Relaxed structures: Ge3Si3N8

Biaxial strain was applied to Ge3Si3N8 in the (001) plane. Positive strain is tensile. Indices refer to the conventional cell of the ordered crystal (Pm). On the hexagonal axes of the simpler crystal in which Si and Ge aren't told apart, (001) is of the type {10-10}. The atoms and the rest of the lattice relaxed, so that the only stress is the imposed one.

Ge3Si3N8 (Pm), +0.75% biaxial strain in the (001) plane, relaxed in PBEsol (VASP):
{"group": "Pm", "cell": {"a": 7.808, "b": 3.016, "c": 7.854, "beta": 119.58}, "sites": [["Ge", "1a", 0.2297, 0, 0.4066], ["Ge", "1a", 0.597, 0, 0.8296], ["Ge", "1b", 0.4087, 0.5, 0.1688], ["N", "1a", 0.3232, 0, 0.0177], ["N", "1a", 0.3275, 0, 0.6715], ["N", "1a", 0.7029, 0, 0.6622], ["N", "1a", 0.9596, 0, 0.2985], ["N", "1b", 0.0291, 0.5, 0.7004], ["N", "1b", 0.3031, 0.5, 0.3312], ["N", "1b", 0.6757, 0.5, 0.3389], ["N", "1b", 0.6784, 0.5, 0.9819], ["Si", "1a", 0.1678, 0, 0.7652], ["Si", "1b", 0.7703, 0.5, 0.592], ["Si", "1b", 0.827, 0.5, 0.2355]]}

Ge3Si3N8 (Pm), +1.5% biaxial strain in the (001) plane, relaxed in PBEsol (VASP):
{"group": "Pm", "cell": {"a": 7.788, "b": 3.039, "c": 7.836, "beta": 118.92}, "sites": [["Ge", "1a", 0.2299, 0, 0.4075], ["Ge", "1a", 0.5957, 0, 0.8288], ["Ge", "1b", 0.41, 0.5, 0.1696], ["N", "1a", 0.3233, 0, 0.0195], ["N", "1a", 0.3268, 0, 0.6722], ["N", "1a", 0.7023, 0, 0.6605], ["N", "1a", 0.9593, 0, 0.2948], ["N", "1b", 0.0292, 0.5, 0.7027], ["N", "1b", 0.3048, 0.5, 0.334], ["N", "1b", 0.6765, 0.5, 0.3383], ["N", "1b", 0.6772, 0.5, 0.9802], ["Si", "1a", 0.1674, 0, 0.7679], ["Si", "1b", 0.7702, 0.5, 0.5913], ["Si", "1b", 0.8274, 0.5, 0.2327]]}

Ge3Si3N8 (Pm), +2.25% biaxial strain in the (001) plane, relaxed in PBEsol (VASP):
{"group": "Pm", "cell": {"a": 7.768, "b": 3.061, "c": 7.818, "beta": 118.25}, "sites": [["Ge", "1a", 0.2299, 0, 0.4083], ["Ge", "1a", 0.5944, 0, 0.828], ["Ge", "1b", 0.4112, 0.5, 0.1705], ["N", "1a", 0.3236, 0, 0.0213], ["N", "1a", 0.3261, 0, 0.6729], ["N", "1a", 0.7018, 0, 0.6589], ["N", "1a", 0.9591, 0, 0.2912], ["N", "1b", 0.0292, 0.5, 0.7051], ["N", "1b", 0.3061, 0.5, 0.3364], ["N", "1b", 0.6761, 0.5, 0.9785], ["N", "1b", 0.6773, 0.5, 0.3377], ["Si", "1a", 0.1671, 0, 0.7705], ["Si", "1b", 0.7703, 0.5, 0.5907], ["Si", "1b", 0.8278, 0.5, 0.23]]}

Ge3Si3N8 (Pm), +2.25% biaxial strain in the (001) plane, other dimensions held, relaxed in PBEsol (VASP):
{"group": "Pm", "cell": {"a": 7.872, "b": 3.061, "c": 7.919, "beta": 119.14}, "sites": [["Ge", "1a", 0.2276, 0, 0.407], ["Ge", "1a", 0.5965, 0, 0.8277], ["Ge", "1b", 0.409, 0.5, 0.1711], ["N", "1a", 0.324, 0, 0.0205], ["N", "1a", 0.3272, 0, 0.6721], ["N", "1a", 0.7045, 0, 0.661], ["N", "1a", 0.9573, 0, 0.2945], ["N", "1b", 0.031, 0.5, 0.703], ["N", "1b", 0.3021, 0.5, 0.3331], ["N", "1b", 0.6762, 0.5, 0.3384], ["N", "1b", 0.6771, 0.5, 0.9792], ["Si", "1a", 0.1697, 0, 0.7688], ["Si", "1b", 0.7725, 0.5, 0.5918], ["Si", "1b", 0.8252, 0.5, 0.2319]]}
